Relaxed structures: Ga6NP5

One point defect at a time was put into Ga6NP5: P vacancy (site 2 of 3); O interstitial. The perfect cell has 24 atoms. Its lattice was held, and the atoms relaxed.

Ga6NP5 (C222), relaxed in r2SCAN (our DFT code):
{"group": "C222", "cell": {"a": 5.302, "b": 15.803, "c": 5.297}, "sites": [["Ga", "4k", 0.25, 0.25, 0.2355], ["Ga", "8l", 0.2249, 0.0738, 0.7211], ["N", "2d", 0, 0, 0.5], ["P", "2b", 0, 0.5, 0], ["P", "4g", 0, 0.1594, 0], ["P", "4h", 0, 0.3357, 0.5]]}

Ga6NP5 (C222), relaxed in PBEsol (our DFT code):
{"group": "C222", "cell": {"a": 5.291, "b": 15.76, "c": 5.287}, "sites": [["Ga", "4k", 0.25, 0.25, 0.2347], ["Ga", "8l", 0.2248, 0.0737, 0.7204], ["N", "2d", 0, 0, 0.5], ["P", "2b", 0, 0.5, 0], ["P", "4g", 0, 0.159, 0], ["P", "4h", 0, 0.3355, 0.5]]}

Ga6NP5 (C222), relaxed in LDA (CP2K):
{"group": "C222", "cell": {"a": 5.258, "b": 15.668, "c": 5.254}, "sites": [["Ga", "4k", 0.25, 0.25, 0.2347], ["Ga", "8l", 0.2251, 0.0739, 0.7208], ["N", "2d", 0, 0, 0.5], ["P", "2b", 0, 0.5, 0], ["P", "4g", 0, 0.1592, 0], ["P", "4h", 0, 0.3354, 0.5]]}

A neutral P vacancy (site 2 of 3) in Ga6NP5 (C222), 24-atom cell, relaxed in r2SCAN (our DFT code):
23
Lattice="5.3017 0 5.2971 -5.3017 0 5.2971 2.6508 -7.9016 0" pbc="T T T"
Ga 1.729 -4.249 1.429
P 5.145 -7.778 2.591
P 0.211 -2.652 2.551
P -2.536 -0.002 2.674
Ga -1.259 -3.915 3.803
Ga 3.736 -4.07 3.893
Ga 1.18 -1.168 4.104
Ga 1.463 -6.734 4.26
N 2.668 -7.894 5.325
P 5.312 -5.282 5.299
P -0.007 -5.234 5.303
P -2.599 -2.618 5.253
P 2.62 -2.553 5.343
Ga -1.699 -6.526 6.425
Ga 3.899 -6.728 6.482
Ga 4.212 -1.226 6.464
Ga -1.253 -1.135 6.482
Ga 1.286 -3.887 6.75
P 2.65 -5.378 7.939
P -0.127 -2.525 8.02
Ga 1.385 -6.73 9.38
Ga 1.181 -1.167 9.452
N 2.61 -7.882 10.557

A neutral P vacancy (site 2 of 3) in Ga6NP5 (C222), 24-atom cell, relaxed in PBEsol (our DFT code):
23
Lattice="5.2908 0 5.2868 -5.2908 0 5.2868 2.6454 -7.8802 0" pbc="T T T"
Ga 1.74 -4.243 1.439
P 0.224 -2.647 2.541
P 5.138 -7.757 2.587
P -2.53 -0.007 2.669
Ga -1.255 -3.903 3.787
Ga 3.701 -4.083 3.874
Ga 1.178 -1.164 4.101
Ga 1.481 -6.691 4.232
P -2.595 -2.614 5.24
N 2.668 -7.868 5.308
N 7.894 -7.858 5.256
P 5.304 -5.253 5.292
P -0.012 -5.216 5.295
P 2.611 -2.555 5.335
Ga -1.693 -6.512 6.421
Ga 3.897 -6.712 6.464
Ga 4.206 -1.229 6.451
Ga -1.247 -1.122 6.457
Ga 1.275 -3.874 6.748
P 2.644 -5.37 7.922
P -0.147 -2.518 8.012
Ga 1.383 -6.711 9.37
Ga 1.173 -1.163 9.437

A neutral P vacancy (site 2 of 3) in Ga6NP5 (C222), 24-atom cell, relaxed in LDA (CP2K):
23
Lattice="5.2582 0 5.2538 -5.2582 0 5.2538 2.6291 -7.8339 0" pbc="T T T"
Ga 1.731 -4.22 1.434
P 0.221 -2.634 2.526
P 5.106 -7.711 2.571
P -2.517 -0.009 2.653
Ga 3.685 -4.055 3.85
Ga -1.248 -3.88 3.766
Ga 1.172 -1.16 4.073
Ga 1.472 -6.648 4.199
N 7.844 -7.811 5.224
P -2.58 -2.601 5.21
N 2.652 -7.822 5.275
P -0.013 -5.187 5.261
P 5.272 -5.221 5.26
P 2.596 -2.542 5.3
Ga 3.874 -6.671 6.426
Ga -1.686 -6.467 6.387
Ga 4.177 -1.225 6.412
Ga -1.242 -1.116 6.417
Ga 1.267 -3.853 6.702
P 2.627 -5.336 7.872
P -0.143 -2.504 7.96
Ga 1.373 -6.668 9.307
Ga 1.166 -1.159 9.378

A neutral O interstitial in Ga6NP5 (C222), 24-atom cell, relaxed in r2SCAN (our DFT code):
25
Lattice="5.3017 0 5.2971 -5.3017 0 5.2971 2.6508 -7.9016 0" pbc="T T T"
Ga 1.328 -4.006 1.452
P 2.672 -5.415 2.639
P -0.032 -2.571 2.638
P 2.646 -0.03 2.637
Ga 3.764 -3.661 3.618
Ga -1.367 -4.011 3.863
Ga 1.42 -6.724 4.062
Ga 1.142 -1.167 4.087
O 5.255 -4.581 4.183
N 2.584 -7.891 5.2
P -0.028 -5.334 5.258
P -2.701 -2.678 5.253
P 2.591 -2.583 5.288
N -5.208 -0.119 5.289
P 5.494 -5.535 5.418
Ga -1.271 -1.128 6.324
Ga 3.765 -6.776 6.406
Ga 4.127 -1.212 6.438
Ga -1.435 -6.774 6.455
Ga 1.262 -3.992 6.686
P -0.03 -2.387 7.753
P 2.598 -5.437 7.921
P 2.653 -0.014 7.879
Ga 1.562 -6.908 9.446
Ga 1.216 -1.24 9.355

A neutral O interstitial in Ga6NP5 (C222), 24-atom cell, relaxed in PBEsol (our DFT code):
25
Lattice="5.2908 0 5.2868 -5.2908 0 5.2868 2.6454 -7.8802 0" pbc="T T T"
Ga 1.33 -3.994 1.464
P 2.68 -5.407 2.639
P -0.036 -2.561 2.636
P 2.641 -0.037 2.635
Ga 3.755 -3.642 3.615
Ga -1.367 -4.006 3.851
Ga 1.413 -6.704 4.05
Ga 1.136 -1.164 4.084
O 5.277 -4.547 4.167
N 2.571 -7.87 5.185
P -0.029 -5.318 5.248
P -2.698 -2.679 5.243
P 2.579 -2.578 5.287
N -5.191 -0.124 5.28
P 5.485 -5.517 5.411
Ga -1.276 -1.125 6.302
Ga -1.43 -6.763 6.438
Ga 3.745 -6.755 6.381
Ga 4.12 -1.207 6.422
Ga 1.253 -3.984 6.684
P -0.031 -2.371 7.736
P 2.586 -5.431 7.908
P 2.645 -0.006 7.851
Ga 1.22 -1.235 9.335
Ga 1.558 -6.899 9.432

A neutral O interstitial in Ga6NP5 (C222), 24-atom cell, relaxed in LDA (CP2K):
25
Lattice="5.2582 0 5.2538 -5.2582 0 5.2538 2.6291 -7.8339 0" pbc="T T T"
Ga 1.317 -3.968 1.448
P 2.656 -5.371 2.619
P -0.035 -2.547 2.621
P 2.626 -0.035 2.621
Ga 3.726 -3.621 3.591
Ga -1.357 -3.982 3.828
Ga 1.402 -6.662 4.025
O 5.246 -4.536 4.119
Ga 1.133 -1.162 4.059
N 2.557 -7.823 5.153
P -0.028 -5.285 5.218
P -2.681 -2.662 5.209
P 2.565 -2.566 5.26
N -5.157 -0.123 5.251
P 5.451 -5.482 5.37
Ga 3.727 -6.709 6.342
Ga -1.269 -1.119 6.266
Ga -1.418 -6.717 6.405
Ga 4.094 -1.202 6.387
Ga 1.244 -3.961 6.648
P -0.034 -2.359 7.69
P 2.627 -0.006 7.803
P 2.572 -5.399 7.86
Ga 1.212 -1.231 9.275
Ga 1.55 -6.857 9.374
